YAlN2 (Pm)

YAlN2 was modelled from ScAlN2 (Pm; itself made from ScN by substitution) by replacing Sc by Y.

How was it computed?
PBEsol: plane-wave DFT (VASP), gave the structure
HSEsol: hybrid DFT (VASP), at the PBEsol geometry
PET-OMat-S: machine-learned potential, relaxed for itself

Computing times, on virtual CPUs of a shared server
Method | k-points | One run
PBEsol (VASP) | 5×8×3 | 2.8 min on 1 CPU
r2SCAN (VASP) | 5×8×3 | 89 s on 6 CPUs
HSEsol (VASP) | 3×5×2 | 5.2 min on 12 CPUs
PET-OMat-S | n/a | under 1 s on 1 CPU
One run is the wall time to compute the 12-atom cell from scratch, at fixed geometry with those k-points, plus any analysis of its bands, orbitals and charges, which differs between methods.

A machine-learned potential finds that this structure, once disturbed, distorts and gains at least 39 meV per atom.

Where are the atoms?
The crystal is monoclinic, Pm (No. 6), with a = 5.883 Å, b = 3.114 Å, c = 7.714 Å, β = 94.1°. Its sites are N 1a (0.404, 0, 0.837), 1b (0.827, 1/2, 0.843), 1a (0.023, 0, 0.500), 1b (0.521, 1/2, 0.518), 1a (0.659, 0, 0.139), 1b (0.122, 1/2, 0.141); Al 1a (0.949, 0, 0.017), 1b (0.546, 1/2, 0.975), 1a (0.640, 0, 0.672); Y 1b (0.166, 1/2, 0.699), 1a (0.320, 0, 0.316), 1b (0.823, 1/2, 0.342).

What does the calculation predict?
Property | Method and value
Band gap (eV) | PBEsol gives 0.94, HSEsol gives 2.02
Formation energy (eV/atom) | PBEsol gives −1.404, PET-OMat-S gives −1.301
Volume per atom (Å³) | PBEsol gives 11.75, PET-OMat-S gives 12.16
Harmonic-mean electron mass (m_e) | PBEsol gives 0.335
Harmonic-mean hole mass (m_e) | PBEsol gives 0.56

In PBEsol the gap is direct; the valence edge is mainly N p; the conduction edge is mainly Y d.

What is known of its stability?
At 0 K, PET-OMat-S finds it unstable, with imaginary vibration at the zone centre (down to 164i cm⁻¹).